Crystal record: HfNb2CrC4 (R3m)

This crystal was built from HfNb2VC4 (R3m) by replacing V by Cr.

Structure relaxed by r2SCAN in the program VASP. Also run on that structure: LAK (VASP). Relaxed separately: PBEsol (Quantum ESPRESSO) and the machine-learned potential PET-OMat-S.

Computing times, on virtual CPUs of a shared Intel Xeon server
Method | k-points | One run
r2SCAN (VASP) | 13×13×13 | not given
PBEsol (Quantum ESPRESSO) | 13×13×13 | 4.8 min on 16 CPUs
LAK (VASP) | 13×13×13 | not given
PET-OMat-S | n/a | under 1 s on 1 CPU
One run is the wall time to compute the 8-atom cell from scratch, at fixed geometry with those k-points, plus any analysis of its bands, orbitals and charges, which differs between methods.

r2SCAN tends to overstate a metal's moments. The formation energy's elemental references include diamond-cubic C. The density of states is a broadened average over interpolated bands, and can be 20% or more from the value at the Fermi level itself. The spins were started parallel, and another order may lie lower. A review of the runs doubts the density of states, spin moment per atom and formation energy from LAK (VASP), as the run may have ended in a false, metastable or unconverged electronic or spin state.

data_HfNb2CrC4
_symmetry_space_group_name_H-M 'R3m'
_symmetry_Int_Tables_number 160
_cell_length_a 3.174
_cell_length_b 3.174
_cell_length_c 30.287
_cell_angle_alpha 90
_cell_angle_beta 90
_cell_angle_gamma 120
loop_
_atom_site_label
_atom_site_fract_x
_atom_site_fract_y
_atom_site_fract_z
C1 0 0 0.8728
C2 0 0 0.6246
C3 0 0 0.3805
C4 0 0 0.1223
Cr1 0 0 0.7508
Nb1 0 0 0.4963
Nb2 0 0 0.2486
Hf1 0 0 0.0041

Property | r2SCAN | PBEsol | PET-OMat-S | LAK
Formation energy (eV/atom) | −0.615 | −0.515 | −0.443 | n/a
Spin moment per atom (μB) | 0.29 | 0.20 | n/a | 0.03
Volume per atom (Å³) | 11.01 | 10.64 | 11.01 | n/a
Bulk modulus (GPa) | n/a | n/a | 248 | n/a
Density of states at E_F (states/eV per atom) | 0.26 | 0.45 | n/a | 0.61

It has no band gap in r2SCAN, and the states at the Fermi level are mainly Nb d and Cr d.

At 0 K, PET-OMat-S finds it unstable, with imaginary vibration in a supercell of 32 atoms (down to 103i cm⁻¹).